Relaxed structures: InGaSeTe

In InGaSeTe, every In atom was replaced by Na or Tl. Each began in the structure of InGaSeTe, and the atoms and the lattice relaxed within its symmetry.

TlGaSeTe (R3m), relaxed in PBE+D3(BJ) (VASP):
{"group": "R3m", "cell": {"a": 4.118, "c": 24.476}, "sites": [["Ga", "3a", 0, 0, 0.0557], ["Se", "3a", 0, 0, 0.5579], ["Te", "3a", 0, 0, 0.773], ["Tl", "3a", 0, 0, 0.9474]]}

NaGaSeTe (R3m), held on the lattice of InGaSeTe, relaxed in PBE+D3(BJ) (VASP):
{"group": "R3m", "cell": {"a": 4.061, "c": 24.849}, "sites": [["Ga", "3a", 0, 0, 0.934], ["Na", "3a", 0, 0, 0.061], ["Se", "3a", 0, 0, 0.4578], ["Te", "3a", 0, 0, 0.2132]]}
